Relaxed structures: LaPd2Ga

Films of LaPd2Ga were cut with (10-10) or (11-20) faces. Each has the bulk's composition, and bare surfaces. Indices refer to the conventional cell of the ordered crystal (P63/mmc). The in-plane lattice was held at the bulk's, and all atoms relaxed.

LaPd2Ga (P63/mmc), relaxed in PBEsol:
{"group": "P6_3/mmc", "cell": {"a": 4.404, "c": 9.487}, "sites": [["Ga", "2a", 0, 0, 0], ["La", "2c", "1/3", "2/3", 0.25], ["Pd", "4f", "1/3", "2/3", 0.5691]]}

The (10-10) surface of LaPd2Ga (P63/mmc), 11.4 Å film, relaxed in r2SCAN:
24
Lattice="4.4354 0 0 0 9.6758 0 0 0 23.1712" pbc="T T F"
Pd 0 5.398 6.61
Pd 0 9.116 6.61
La 0 2.419 6.668
Ga 2.218 0.067 7.715
Ga 2.218 4.771 7.715
La 0 7.257 8.889
Pd 0 0.732 9.075
Pd 0 4.106 9.075
Pd 2.218 5.467 10.278
Pd 2.218 9.047 10.278
La 2.218 2.419 10.399
Ga 0 0 11.586
Ga 0 4.838 11.586
La 2.218 7.257 12.772
Pd 2.218 0.629 12.893
Pd 2.218 4.209 12.893
Pd 0 5.57 14.096
Pd 0 8.944 14.096
La 0 2.419 14.282
Ga 2.218 4.905 15.456
Ga 2.218 9.609 15.456
La 0 7.257 16.504
Pd 0 0.56 16.561
Pd 0 4.278 16.561

The (10-10) surface of LaPd2Ga (P63/mmc), 11.4 Å film, relaxed in PBEsol:
24
Lattice="4.4042 0 0 0 9.4865 0 0 0 23.1712" pbc="T T F"
La 0 2.372 6.684
Pd 0 5.362 6.659
Pd 0 8.867 6.659
Ga 2.202 0.039 7.739
Ga 2.202 4.705 7.739
La 0 7.115 8.946
Pd 0 0.747 9.077
Pd 0 3.996 9.077
Pd 2.202 5.373 10.291
Pd 2.202 8.857 10.291
La 2.202 2.372 10.395
Ga 0 0 11.586
Ga 0 4.743 11.586
La 2.202 7.115 12.777
Pd 2.202 0.63 12.88
Pd 2.202 4.113 12.88
Pd 0 5.49 14.094
Pd 0 8.74 14.094
La 0 2.372 14.226
Ga 2.202 4.782 15.433
Ga 2.202 9.448 15.433
Pd 0 0.619 16.512
Pd 0 4.124 16.512
La 0 7.115 16.487

The (11-20) surface of LaPd2Ga (P63/mmc), 11.0 Å film, relaxed in r2SCAN:
40
Lattice="9.6758 0 0 0 7.6823 0 0 0 21.8085" pbc="T T F"
La 7.257 1.244 6.463
La 2.419 6.439 6.463
Pd 0.629 1.329 6.601
Pd 4.209 1.329 6.601
Ga 0 3.841 6.622
Ga 4.838 3.841 6.622
Pd 5.467 6.353 6.601
Pd 9.046 6.353 6.601
Ga 0 0 8.676
Ga 4.838 0 8.676
La 2.419 2.533 8.662
Pd 5.619 2.565 8.735
Pd 8.894 2.565 8.735
Pd 0.781 5.117 8.735
Pd 4.057 5.117 8.735
La 7.257 5.149 8.662
La 7.257 1.206 10.904
Pd 0.621 1.291 10.904
Pd 4.216 1.291 10.904
Ga 0 3.841 10.904
Ga 4.838 3.841 10.904
Pd 5.459 6.391 10.904
Pd 9.054 6.391 10.904
La 2.419 6.476 10.904
Ga 0 0 13.133
Ga 4.838 0 13.133
La 2.419 2.533 13.147
Pd 5.619 2.565 13.073
Pd 8.894 2.565 13.073
Pd 0.781 5.117 13.073
Pd 4.057 5.117 13.073
La 7.257 5.149 13.147
Pd 0.629 1.329 15.207
Pd 4.209 1.329 15.207
Ga 0 3.841 15.186
Ga 4.838 3.841 15.186
Pd 5.467 6.353 15.207
Pd 9.046 6.353 15.207
La 7.257 1.244 15.345
La 2.419 6.439 15.345

The (11-20) surface of LaPd2Ga (P63/mmc), 11.0 Å film, relaxed in PBEsol:
40
Lattice="9.4865 0 0 0 7.6283 0 0 0 21.8085" pbc="T T F"
La 7.115 1.23 6.483
La 2.372 6.398 6.483
Pd 0.646 1.318 6.624
Pd 4.097 1.318 6.624
Ga 0 3.814 6.638
Ga 4.743 3.814 6.638
Pd 5.389 6.31 6.624
Pd 8.841 6.31 6.624
Ga 0 0 8.694
Ga 4.743 0 8.694
La 2.372 2.51 8.68
Pd 5.527 2.541 8.745
Pd 8.703 2.541 8.745
Pd 0.783 5.087 8.745
Pd 3.96 5.087 8.745
La 7.115 5.118 8.68
La 7.115 1.197 10.904
Pd 0.629 1.285 10.904
Pd 4.114 1.285 10.904
Ga 0 3.814 10.904
Ga 4.743 3.814 10.904
Pd 5.373 6.343 10.904
Pd 8.857 6.343 10.904
La 2.372 6.431 10.904
Ga 0 0 13.114
Ga 4.743 0 13.114
La 2.372 2.51 13.129
Pd 5.527 2.541 13.064
Pd 8.703 2.541 13.064
Pd 0.783 5.087 13.064
Pd 3.96 5.087 13.064
La 7.115 5.118 13.129
Pd 0.646 1.318 15.184
Pd 4.097 1.318 15.184
Ga 0 3.814 15.17
Ga 4.743 3.814 15.17
Pd 5.389 6.31 15.184
Pd 8.841 6.31 15.184
La 7.115 1.23 15.326
La 2.372 6.398 15.326
